Crystal record: CsLiIn4Bi2 (P3m1)

This crystal was modelled from CsNa5Bi2 (P3m1) by replacing 20% of the Na by Li in an ordered pattern, then replacing Na by In.

Method
The geometry is from r2SCAN (VASP, 520 eV cutoff) under symmetry constraints. Values from PBEsol (GPAW) and the machine-learned potential MACE-MPA-0 follow a separate relaxation.

Computing times, on virtual CPUs of a shared AMD EPYC server
Method | k-points | One run
r2SCAN (VASP) | 8×8×3 | not given
PBEsol (GPAW) | 8×8×3 | 2.1 min on 2 CPUs
HSE06 (VASP) | 4×4×2 | not given
HSEsol (VASP) | 4×4×2 | not given
MACE-MPA-0 | n/a | under 1 s on 1 CPU
One run is the wall time to compute the 8-atom cell from scratch, at fixed geometry with those k-points, plus any analysis of its bands, orbitals and charges, which differs between methods.

An atom moved by 1.0 Å as the cell relaxed, so its bonds may not be those that it was built with. A machine-learned potential finds that this structure, once disturbed, distorts and gains at least 9 meV per atom. The density of states is a broadened average over interpolated bands, and can be 20% or more from the value at the Fermi level itself.

Properties
Formation energy (eV/atom): r2SCAN gives −0.174, PBEsol gives −0.130, MACE-MPA-0 gives −0.148
Volume per atom (Å³): r2SCAN gives 34.06, PBEsol gives 32.32, MACE-MPA-0 gives 34.58
Bulk modulus (GPa): MACE-MPA-0 gives 15
Density of states at E_F (states/eV per atom): r2SCAN gives 0.33, PBEsol gives 0.37

It has no band gap in r2SCAN, and the states at the Fermi level are mainly In p and Bi p.

Stability
At 0 K, MACE-MPA-0 finds no imaginary vibration in a supercell of 32 atoms.

Structure
The crystal is trigonal (P3m1). Its primitive cell in JSON:
{"lattice_angstrom": [[5.3586, 0.0, 0.0], [-2.6793, 4.6407, 0.0], [0.0, 0.0, 10.9563]], "species": ["Li", "In", "In", "In", "In", "Cs", "Bi", "Bi"], "fractional": [[0.0, 0.0, 0.2995], [0.3333, 0.6667, 0.4681], [0.3333, 0.6667, 0.7318], [0.6667, 0.3333, 0.337], [0.6667, 0.3333, 0.6908], [0.0, 0.0, 0.9538], [0.0, 0.0, 0.5697], [0.3333, 0.6667, 0.2021]]}